Magnetic moments of SrCoTl4 (Cmcm)

The starting structure is that of SrPdIn4 (Cmcm), with Pd replaced by Co, and In replaced by Tl.

VASP relaxed the atoms and the lattice in PBE, with PBE PAW potentials (Co, Sr_sv, Tl_d), a 520 eV cutoff, Gaussian smearing of 0.1 eV and 6×4×6 k-points along the computed cell's own vectors. The spins are collinear and spin–orbit coupling is left out, so no moment has an orbital part. An atom's moment is the part within a sphere round it, so the atoms' moments needn't add up to the cell's. In a test, such moments on V to Ni lay typically 0.2 to 0.4 μB from measured ordered moments. In a test, a search of spin orders like the one below ended with antiparallel spins for three in four known antiferromagnets, and with parallel ones for seven in eight ferromagnets.

Computing times, on virtual CPUs of a shared Intel Xeon server
Method | k-points | Work | Runs | Total CPU time
PBE (VASP) | 6×4×6 | 1 cell of 12 atoms, relaxed | 8 | 18 h
A total includes any relaxation, mostly from another method's geometry, and further runs for band edges, spin states, other properties or references, whose cells and meshes can differ.

The PBE formation energy is against the pure elements, each relaxed by the same method, and has no fitted corrections. In a test on known compounds, such values lay typically 0.05 eV per atom from measured enthalpies, and over 0.18 in one case of ten. It doesn't show whether the crystal is stable against other compounds.

The crystal is orthorhombic (Cmcm). Its 12-atom cell in fractional coordinates:
a, b, c = 4.653, 7.586, 9.296 Å; α, β, γ = 90°, 75.51°, 90°
Co 0.2243 0.75 0.5514
Co 0.7757 0.25 0.4486
Sr 0.8758 0.75 0.2485
Sr 0.1242 0.25 0.7515
Tl 0.6892 0.9555 0.6215
Tl 0.3108 0.0445 0.3785
Tl 0.6892 0.5445 0.6215
Tl 0.5 0 0
Tl 0.3108 0.4555 0.3785
Tl 0.5 0.5 0
Tl 0.9234 0.25 0.1532
Tl 0.0766 0.75 0.8468

Spin moments in μB, in the same order of atoms:
PBE: 1.01 −1.01 0.00 0.00 −0.01 0.01 −0.01 0.00 0.01 0.00 0.01 −0.01

Net spin moment of the 12-atom cell: PBE gives 0.00 μB
Formation energy: PBE gives 0.010 eV/atom
Volume: PBE gives 26.47 Å³ per atom

In PBE the state given has antiparallel spins that cancel, and no gap or one of under 0.1 eV. Its spins started with sizes of 2.5 μB on Co. The crystal was first relaxed from a start with parallel spins, and two other patterns of signs were then tried at that geometry. The lower lay 15 meV per atom of Co below the first state, so it was relaxed in its turn and is the one given. The first had parallel spins, with a net moment of 1.66 μB for this cell. An order that wasn't tried may lie lower. The relaxation kept the symmetry of the atoms and their starting spins. Any distortions of under 0.02 Å were then averaged out.